CaSnCd2O4 (Pmm2)

CaSnCd2O4 was derived from MgSnZn2O4 (Pmm2; itself made from SnO by substitution) by replacing Mg by Ca, then replacing Zn by Cd.

VASP relaxed the cell in HSE06, with PBE PAW potentials (O, Ca_sv, Cd, Sn_d), a 520 eV cutoff, Gaussian smearing of 0.02 eV, 25% exact exchange screened at 0.2 1/Å, and energies, forces and stresses corrected to twice the k-points along each axis by r2SCAN's change. A copy was also relaxed with r2SCAN (VASP) and the machine-learned potential MACE-MPA-0.

Computing times, on virtual CPUs of a shared Intel Xeon server
Method | k-points | One run
HSE06 (VASP) | 4×2×3 | 4.9 min on 6 CPUs
r2SCAN (VASP) | 8×4×6 | 3.7 min on 4 CPUs
r2SCAN+rVV10 (VASP) | 8×4×6 | 11 min on 2 CPUs
PBEsol0 (VASP) | 4×2×3 | 2.3 min on 8 CPUs
MACE-MPA-0 | n/a | under 1 s on 1 CPU
One run is the wall time to compute the 8-atom cell from scratch, at fixed geometry with those k-points, plus any analysis of its bands, orbitals and charges, which differs between methods. Semilocal runs correct the energies, forces and stresses of HSE06 (VASP) for a coarse k-mesh, and a single run's time leaves them out.

The HSE06 k-mesh is coarse, which can put its gap about 0.05 eV off.

Property | Method and value
Band gap (eV) | HSE06 gives 1.82, r2SCAN gives 1.34
Formation energy (eV/atom) | HSE06 gives −1.509, r2SCAN gives −1.660, MACE-MPA-0 gives −1.623
Volume per atom (Å³) | HSE06 gives 18.16, r2SCAN gives 17.82, MACE-MPA-0 gives 19.38
Harmonic-mean electron mass (m_e) | r2SCAN gives 0.517
Harmonic-mean hole mass (m_e) | r2SCAN gives 1.43

In HSE06 the gap is indirect. The hybrid PBEsol0 in the program VASP disagrees on the band gap, giving 2.43 eV. Local-orbital LDA in the program SIESTA has no result, as its relaxation didn't settle in 14 steps.

At 0 K, PBEsol in the program VASP finds it unstable against strain, though SOGGA in the program VASP finds no imaginary vibration at the zone centre.

The crystal is orthorhombic (Pmm2). Its primitive cell in extended XYZ format, in Å:
8
Lattice="3.8173 0 0 0 7.4 0 0 0 5.1441" pbc="T T T"
O 1.909 0 2.989
O 0 5.7 0.345
O 1.909 3.7 0.121
O 0 1.7 0.345
Ca 0 0 1.794
Cd 1.909 5.684 4.323
Cd 1.909 1.716 4.323
Sn 0 3.7 1.191